Relaxed structures: GeSiC2

Hydrostatic pressure was applied to GeSiC2. The atoms and the lattice relaxed at each pressure.

GeSiC2 (P-4m2), relaxed in WC (ABINIT):
{"group": "P-4m2", "cell": {"a": 3.158, "c": 4.456}, "sites": [["C", "2g", 0, 0.5, 0.2644], ["Ge", "1b", 0.5, 0.5, 0], ["Si", "1d", 0, 0, 0.5]]}

GeSiC2 (P-4m2), at 2 GPa, relaxed in r2SCAN (VASP):
{"group": "P-4m2", "cell": {"a": 3.147, "c": 4.443}, "sites": [["C", "2g", 0, 0.5, 0.2641], ["Ge", "1b", 0.5, 0.5, 0], ["Si", "1d", 0, 0, 0.5]]}

GeSiC2 (P-4m2), at 2 GPa, relaxed in PBEsol (VASP):
{"group": "P-4m2", "cell": {"a": 3.146, "c": 4.439}, "sites": [["C", "2g", 0, 0.5, 0.2634], ["Ge", "1b", 0.5, 0.5, 0], ["Si", "1d", 0, 0, 0.5]]}

GeSiC2 (P-4m2), at 2 GPa, relaxed in WC (ABINIT):
{"group": "P-4m2", "cell": {"a": 3.148, "c": 4.442}, "sites": [["C", "2g", 0, 0.5, 0.2644], ["Ge", "1b", 0.5, 0.5, 0], ["Si", "1d", 0, 0, 0.5]]}

GeSiC2 (P-4m2), at 4 GPa, relaxed in r2SCAN (VASP):
{"group": "P-4m2", "cell": {"a": 3.137, "c": 4.429}, "sites": [["C", "2g", 0, 0.5, 0.2641], ["Ge", "1b", 0.5, 0.5, 0], ["Si", "1d", 0, 0, 0.5]]}

GeSiC2 (P-4m2), at 4 GPa, relaxed in PBEsol (VASP):
{"group": "P-4m2", "cell": {"a": 3.137, "c": 4.425}, "sites": [["C", "2g", 0, 0.5, 0.2634], ["Ge", "1b", 0.5, 0.5, 0], ["Si", "1d", 0, 0, 0.5]]}

GeSiC2 (P-4m2), at 4 GPa, relaxed in WC (ABINIT):
{"group": "P-4m2", "cell": {"a": 3.138, "c": 4.428}, "sites": [["C", "2g", 0, 0.5, 0.2643], ["Ge", "1b", 0.5, 0.5, 0], ["Si", "1d", 0, 0, 0.5]]}

GeSiC2 (P-4m2), at 8 GPa, relaxed in r2SCAN (VASP):
{"group": "P-4m2", "cell": {"a": 3.12, "c": 4.403}, "sites": [["C", "2g", 0, 0.5, 0.2641], ["Ge", "1b", 0.5, 0.5, 0], ["Si", "1d", 0, 0, 0.5]]}

GeSiC2 (P-4m2), at 8 GPa, relaxed in PBEsol (VASP):
{"group": "P-4m2", "cell": {"a": 3.119, "c": 4.398}, "sites": [["C", "2g", 0, 0.5, 0.2634], ["Ge", "1b", 0.5, 0.5, 0], ["Si", "1d", 0, 0, 0.5]]}

GeSiC2 (P-4m2), at 8 GPa, relaxed in WC (ABINIT):
{"group": "P-4m2", "cell": {"a": 3.12, "c": 4.401}, "sites": [["C", "2g", 0, 0.5, 0.2643], ["Ge", "1b", 0.5, 0.5, 0], ["Si", "1d", 0, 0, 0.5]]}
